Relaxed structures: Cs2PdHgCl6

In Cs2PdHgCl6, a fraction x of the Cl atoms was replaced by I. Every composition used one cell of 10 atoms with 6 of these sites, and the atoms and the lattice relaxed.

Cs2PdHgCl6 (I4/mmm), relaxed in PBE:
{"group": "I4/mmm", "cell": {"a": 7.661, "c": 10.98}, "sites": [["Cl", "4e", 0, 0, 0.2862], ["Cl", "8h", 0.2157, 0.2157, 0], ["Cs", "4d", 0, 0.5, 0.25], ["Hg", "2b", 0, 0, 0.5], ["Pd", "2a", 0, 0, 0]]}
